Relaxed structures: TaSe2

In TaSe2, one Ta atom in 8 was replaced by La or Hf. All runs used one cell of 24 atoms, in which the atoms and the lattice relaxed.

TaSe2 (P63/mmc), relaxed in BEEF-vdW (VASP):
{"group": "P6_3/mmc", "cell": {"a": 3.479, "c": 13.833}, "sites": [["Se", "4f", "1/3", "2/3", 0.6283], ["Ta", "2c", "1/3", "2/3", 0.25]]}

TaSe2 (P63/mmc), relaxed in vdW-DF-C09 (SIESTA):
{"group": "P6_3/mmc", "cell": {"a": 3.441, "c": 12.784}, "sites": [["Se", "4f", "1/3", "2/3", 0.1177], ["Ta", "2d", "1/3", "2/3", 0.75]]}

La substituting for Ta in TaSe2 (P63/mmc), 1 in 8, relaxed in r2SCAN+D3(BJ) (our DFT code):
{"group": "P-6m2", "cell": {"a": 7.086, "c": 12.982}, "sites": [["La", "1a", 0, 0, 0], ["Se", "2g", 0, 0, 0.3788], ["Se", "2i", "2/3", "1/3", 0.1199], ["Se", "6n", 0.1812, 0.3624, 0.1355], ["Se", "6n", 0.502, 0.0041, 0.3729], ["Ta", "1f", "2/3", "1/3", 0.5], ["Ta", "3j", 0.0274, 0.5137, 0], ["Ta", "3k", 0.1743, 0.3486, 0.5]]}

La substituting for Ta in TaSe2 (P63/mmc), 1 in 8, relaxed in rVV10 (our DFT code):
{"group": "P-6m2", "cell": {"a": 7.188, "c": 13.004}, "sites": [["La", "1a", 0, 0, 0], ["Se", "2g", 0, 0, 0.3768], ["Se", "2i", "2/3", "1/3", 0.1216], ["Se", "6n", 0.181, 0.362, 0.1378], ["Se", "6n", 0.502, 0.004, 0.3708], ["Ta", "1f", "2/3", "1/3", 0.5], ["Ta", "3j", 0.0273, 0.5137, 0], ["Ta", "3k", 0.1742, 0.3484, 0.5]]}

La substituting for Ta in TaSe2 (P63/mmc), 1 in 8, relaxed in BEEF-vdW (VASP):
{"group": "P-6m2", "cell": {"a": 7.155, "c": 13.842}, "sites": [["La", "1a", 0, 0, 0], ["Se", "2g", 0, 0, 0.3846], ["Se", "2i", "2/3", "1/3", 0.1139], ["Se", "6n", 0.1811, 0.3623, 0.1286], ["Se", "6n", 0.5015, 0.0031, 0.3793], ["Ta", "1f", "2/3", "1/3", 0.5], ["Ta", "3j", 0.0272, 0.5136, 0], ["Ta", "3k", 0.1735, 0.347, 0.5]]}

La substituting for Ta in TaSe2 (P63/mmc), 1 in 8, relaxed in HSE06+D3(BJ) (our DFT code):
{"group": "P-6m2", "cell": {"a": 6.975, "c": 12.477}, "sites": [["La", "1a", 0, 0, 0], ["Se", "2g", 0, 0, 0.3744], ["Se", "2i", "2/3", "1/3", 0.1244], ["Se", "6n", 0.1809, 0.3619, 0.1411], ["Se", "6n", 0.5026, 0.0053, 0.3675], ["Ta", "1f", "2/3", "1/3", 0.5], ["Ta", "3j", 0.0268, 0.5134, 0], ["Ta", "3k", 0.1748, 0.3495, 0.5]]}

La substituting for Ta in TaSe2 (P63/mmc), 1 in 8, relaxed in vdW-DF-C09 (SIESTA):
{"group": "P-6m2", "cell": {"a": 7.066, "c": 12.714}, "sites": [["La", "1a", 0, 0, 0], ["Se", "2g", 0, 0, 0.3735], ["Se", "2i", "2/3", "1/3", 0.1243], ["Se", "6n", 0.1804, 0.3607, 0.1404], ["Se", "6n", 0.5018, 0.0037, 0.3682], ["Ta", "1f", "2/3", "1/3", 0.5], ["Ta", "3j", 0.0257, 0.5128, 0], ["Ta", "3k", 0.173, 0.346, 0.5]]}

Hf substituting for Ta in TaSe2 (P63/mmc), 1 in 8, relaxed in r2SCAN+D3(BJ) (our DFT code):
{"group": "P-6m2", "cell": {"a": 6.945, "c": 12.993}, "sites": [["Hf", "1a", 0, 0, 0], ["Se", "2g", 0, 0, 0.3775], ["Se", "2i", "2/3", "1/3", 0.1218], ["Se", "6n", 0.1686, 0.3372, 0.1309], ["Se", "6n", 0.5016, 0.0033, 0.3715], ["Ta", "1f", "2/3", "1/3", 0.5], ["Ta", "3j", 0.0192, 0.5096, 0], ["Ta", "3k", 0.1738, 0.3476, 0.5]]}

Hf substituting for Ta in TaSe2 (P63/mmc), 1 in 8, relaxed in rVV10 (our DFT code):
{"group": "P-6m2", "cell": {"a": 7.037, "c": 13.065}, "sites": [["Hf", "1a", 0, 0, 0], ["Se", "2g", 0, 0, 0.3724], ["Se", "2i", "2/3", "1/3", 0.1239], ["Se", "6n", 0.1688, 0.3376, 0.1326], ["Se", "6n", 0.5006, 0.0012, 0.3704], ["Ta", "1f", "2/3", "1/3", 0.5], ["Ta", "3j", 0.0173, 0.5086, 0], ["Ta", "3k", 0.1688, 0.3375, 0.5]]}

Hf substituting for Ta in TaSe2 (P63/mmc), 1 in 8, relaxed in BEEF-vdW (VASP):
{"group": "P-6m2", "cell": {"a": 7.006, "c": 13.861}, "sites": [["Hf", "1a", 0, 0, 0], ["Se", "2g", 0, 0, 0.3829], ["Se", "2i", "2/3", "1/3", 0.1161], ["Se", "6n", 0.1688, 0.3376, 0.1243], ["Se", "6n", 0.5012, 0.0024, 0.3779], ["Ta", "1f", "2/3", "1/3", 0.5], ["Ta", "3j", 0.0173, 0.5087, 0], ["Ta", "3k", 0.1725, 0.345, 0.5]]}

Hf substituting for Ta in TaSe2 (P63/mmc), 1 in 8, relaxed in HSE06+D3(BJ) (our DFT code):
{"group": "P-6m2", "cell": {"a": 6.839, "c": 12.49}, "sites": [["Hf", "1a", 0, 0, 0], ["Se", "2g", 0, 0, 0.3734], ["Se", "2i", "2/3", "1/3", 0.1266], ["Se", "6n", 0.1688, 0.3375, 0.1366], ["Se", "6n", 0.5022, 0.0044, 0.3658], ["Ta", "1f", "2/3", "1/3", 0.5], ["Ta", "3j", 0.0192, 0.5096, 0], ["Ta", "3k", 0.1745, 0.3491, 0.5]]}

Hf substituting for Ta in TaSe2 (P63/mmc), 1 in 8, relaxed in vdW-DF-C09 (SIESTA):
{"group": "P-6m2", "cell": {"a": 6.926, "c": 12.791}, "sites": [["Hf", "1a", 0, 0, 0], ["Se", "2g", 0, 0, 0.372], ["Se", "2i", "2/3", "1/3", 0.1268], ["Se", "6n", 0.1687, 0.3374, 0.1349], ["Se", "6n", 0.5012, 0.0023, 0.3672], ["Ta", "1f", "2/3", "1/3", 0.5], ["Ta", "3j", 0.0154, 0.5077, 0], ["Ta", "3k", 0.1717, 0.3435, 0.5]]}
